Relaxed structures: NiAl

Biaxial strain was applied to NiAl in the (010) plane. Positive strain is tensile. Indices refer to the conventional cell of the ordered crystal (C2/m). The atoms and the rest of the lattice relaxed, so that the only stress is the imposed one.

NiAl (C2/m), relaxed in LDA (SIESTA):
{"group": "C2/m", "cell": {"a": 10.956, "b": 2.682, "c": 4.993, "beta": 105.17}, "sites": [["Al", "2d", 0, 0.5, 0.5], ["Al", "4i", 0.1704, 0, 0.2877], ["Ni", "2b", 0, 0.5, 0], ["Ni", "4i", 0.1625, 0, 0.8039]]}

NiAl (C2/m), -2% biaxial strain in the (010) plane, relaxed in r2SCAN (VASP):
{"group": "C2/m", "cell": {"a": 10.884, "b": 2.758, "c": 4.944, "beta": 105.07}, "sites": [["Al", "2d", 0, 0.5, 0.5], ["Al", "4i", 0.1701, 0, 0.2919], ["Ni", "2b", 0, 0.5, 0], ["Ni", "4i", 0.163, 0, 0.8048]]}

NiAl (C2/m), -2% biaxial strain in the (010) plane, relaxed in PBEsol (VASP):
{"group": "C2/m", "cell": {"a": 10.879, "b": 2.77, "c": 4.94, "beta": 105.1}, "sites": [["Al", "2d", 0, 0.5, 0.5], ["Al", "4i", 0.1704, 0, 0.2903], ["Ni", "2b", 0, 0.5, 0], ["Ni", "4i", 0.1626, 0, 0.804]]}

NiAl (C2/m), -2% biaxial strain in the (010) plane, relaxed in LDA (SIESTA):
{"group": "C2/m", "cell": {"a": 10.738, "b": 2.742, "c": 4.893, "beta": 105.18}, "sites": [["Al", "2d", 0, 0.5, 0.5], ["Al", "4i", 0.1704, 0, 0.2907], ["Ni", "2b", 0, 0.5, 0], ["Ni", "4i", 0.1628, 0, 0.8046]]}

NiAl (C2/m), -1% biaxial strain in the (010) plane, relaxed in r2SCAN (VASP):
{"group": "C2/m", "cell": {"a": 10.995, "b": 2.728, "c": 4.995, "beta": 105.07}, "sites": [["Al", "2d", 0, 0.5, 0.5], ["Al", "4i", 0.1701, 0, 0.2906], ["Ni", "2b", 0, 0.5, 0], ["Ni", "4i", 0.1629, 0, 0.8044]]}

NiAl (C2/m), -1% biaxial strain in the (010) plane, relaxed in PBEsol (VASP):
{"group": "C2/m", "cell": {"a": 10.99, "b": 2.738, "c": 4.99, "beta": 105.1}, "sites": [["Al", "2d", 0, 0.5, 0.5], ["Al", "4i", 0.1704, 0, 0.2889], ["Ni", "2b", 0, 0.5, 0], ["Ni", "4i", 0.1625, 0, 0.8037]]}

NiAl (C2/m), -1% biaxial strain in the (010) plane, relaxed in LDA (SIESTA):
{"group": "C2/m", "cell": {"a": 10.848, "b": 2.71, "c": 4.943, "beta": 105.18}, "sites": [["Al", "2d", 0, 0.5, 0.5], ["Al", "4i", 0.1704, 0, 0.2893], ["Ni", "2b", 0, 0.5, 0], ["Ni", "4i", 0.1627, 0, 0.8043]]}

NiAl (C2/m), +1% biaxial strain in the (010) plane, relaxed in r2SCAN (VASP):
{"group": "C2/m", "cell": {"a": 11.217, "b": 2.68, "c": 5.096, "beta": 105.07}, "sites": [["Al", "2d", 0, 0.5, 0.5], ["Al", "4i", 0.1701, 0, 0.2875], ["Ni", "2b", 0, 0.5, 0], ["Ni", "4i", 0.1626, 0, 0.8031]]}

NiAl (C2/m), +1% biaxial strain in the (010) plane, relaxed in PBEsol (VASP):
{"group": "C2/m", "cell": {"a": 11.212, "b": 2.686, "c": 5.091, "beta": 105.1}, "sites": [["Al", "2d", 0, 0.5, 0.5], ["Al", "4i", 0.1705, 0, 0.2854], ["Ni", "2b", 0, 0.5, 0], ["Ni", "4i", 0.1621, 0, 0.8024]]}

NiAl (C2/m), +1% biaxial strain in the (010) plane, relaxed in LDA (SIESTA):
{"group": "C2/m", "cell": {"a": 11.067, "b": 2.657, "c": 5.043, "beta": 105.18}, "sites": [["Al", "2d", 0, 0.5, 0.5], ["Al", "4i", 0.1705, 0, 0.2859], ["Ni", "2b", 0, 0.5, 0], ["Ni", "4i", 0.1623, 0, 0.8034]]}

NiAl (C2/m), +2% biaxial strain in the (010) plane, relaxed in r2SCAN (VASP):
{"group": "C2/m", "cell": {"a": 11.328, "b": 2.66, "c": 5.146, "beta": 105.07}, "sites": [["Al", "2d", 0, 0.5, 0.5], ["Al", "4i", 0.1702, 0, 0.2856], ["Ni", "2b", 0, 0.5, 0], ["Ni", "4i", 0.1624, 0, 0.8022]]}

NiAl (C2/m), +2% biaxial strain in the (010) plane, relaxed in PBEsol (VASP):
{"group": "C2/m", "cell": {"a": 11.323, "b": 2.665, "c": 5.141, "beta": 105.1}, "sites": [["Al", "2d", 0, 0.5, 0.5], ["Al", "4i", 0.1706, 0, 0.2833], ["Ni", "2b", 0, 0.5, 0], ["Ni", "4i", 0.1617, 0, 0.8015]]}

NiAl (C2/m), +2% biaxial strain in the (010) plane, relaxed in LDA (SIESTA):
{"group": "C2/m", "cell": {"a": 11.176, "b": 2.636, "c": 5.092, "beta": 105.18}, "sites": [["Al", "2d", 0, 0.5, 0.5], ["Al", "4i", 0.1707, 0, 0.2837], ["Ni", "2b", 0, 0.5, 0], ["Ni", "4i", 0.1619, 0, 0.8026]]}

NiAl (C2/m), +2% biaxial strain in the (010) plane, other dimensions held, relaxed in r2SCAN (VASP):
{"group": "C2/m", "cell": {"a": 11.328, "b": 2.703, "c": 5.146, "beta": 105.07}, "sites": [["Al", "2d", 0, 0.5, 0.5], ["Al", "4i", 0.1703, 0, 0.2858], ["Ni", "2b", 0, 0.5, 0], ["Ni", "4i", 0.1623, 0, 0.8019]]}

NiAl (C2/m), +2% biaxial strain in the (010) plane, other dimensions held, relaxed in PBEsol (VASP):
{"group": "C2/m", "cell": {"a": 11.323, "b": 2.71, "c": 5.141, "beta": 105.1}, "sites": [["Al", "2d", 0, 0.5, 0.5], ["Al", "4i", 0.1707, 0, 0.2833], ["Ni", "2b", 0, 0.5, 0], ["Ni", "4i", 0.1616, 0, 0.801]]}

NiAl (C2/m), +2% biaxial strain in the (010) plane, other dimensions held, relaxed in LDA (SIESTA):
{"group": "C2/m", "cell": {"a": 11.176, "b": 2.682, "c": 5.092, "beta": 105.18}, "sites": [["Al", "2d", 0, 0.5, 0.5], ["Al", "4i", 0.1708, 0, 0.2837], ["Ni", "2b", 0, 0.5, 0], ["Ni", "4i", 0.1617, 0, 0.8022]]}
